Computed properties of TaNb4Mo5 (P4/mmm)

The starting structure is a calculated one from the Alexandria database (agm003647903).

Method
The geometry is from r2SCAN (our DFT code, 500 eV cutoff) under symmetry constraints. Values from PBEsol (our DFT code) and the machine-learned potential SevenNet-l3i5 follow a separate relaxation.

Computing times, on virtual CPUs of a shared AMD EPYC server
Method | k-points | One run
r2SCAN (our DFT code) | 11×11×2 | 53 s on 1 CPU
r2SCAN (VASP) | 11×11×2 | not given
PBEsol (our DFT code) | 11×11×2 | 37 s on 1 CPU
r2SCAN+SOC (our DFT code) | 11×11×2 | 76 s on 2 CPUs
HSE06 (our DFT code) | 10×10×2 | 40 s on 6 CPUs
HISS (our DFT code) | 10×10×2 | 50 s on 6 CPUs
SevenNet-l3i5 | n/a | under 1 s on 1 CPU
One run is the wall time to compute the 10-atom cell from scratch, at fixed geometry with those k-points, plus any analysis of its bands, orbitals and charges, which differs between methods.

The density of states is a broadened average over interpolated bands, and can be 20% or more from the value at the Fermi level itself.

Structure
{"space_group": "P4/mmm (No. 123)", "abc_angstrom": [3.218, 3.218, 16.096], "angles": [90, 90, 90], "sites": [["Nb", "2g", 0, 0, 0.1998], ["Nb", "2g", 0, 0, 0.4], ["Mo", "1d", 0.5, 0.5, 0.5], ["Mo", "2h", 0.5, 0.5, 0.1002], ["Mo", "2h", 0.5, 0.5, 0.3], ["Ta", "1a", 0, 0, 0]]}

Properties
Property | r2SCAN | PBEsol | SevenNet-l3i5
Formation energy (eV/atom) | −0.145 | −0.140 | −0.162
Volume per atom (Å³) | 16.67 | 16.30 | 17.04
Bulk modulus (GPa) | n/a | 237 | 222
Density of states at E_F (states/eV per atom) | 0.63 | 0.64 | n/a
Shear modulus (GPa) | n/a | 90 | 44
Debye temperature from elasticity (K) | n/a | 385 | 274
Highest phonon at Γ (cm⁻¹) | n/a | 260 | 202

It has no band gap in r2SCAN, and the states at the Fermi level are mainly Mo d and Nb d. It has none in HSE06 or HISS either.

Stability
At 0 K, PBEsol finds no imaginary vibration at the zone centre.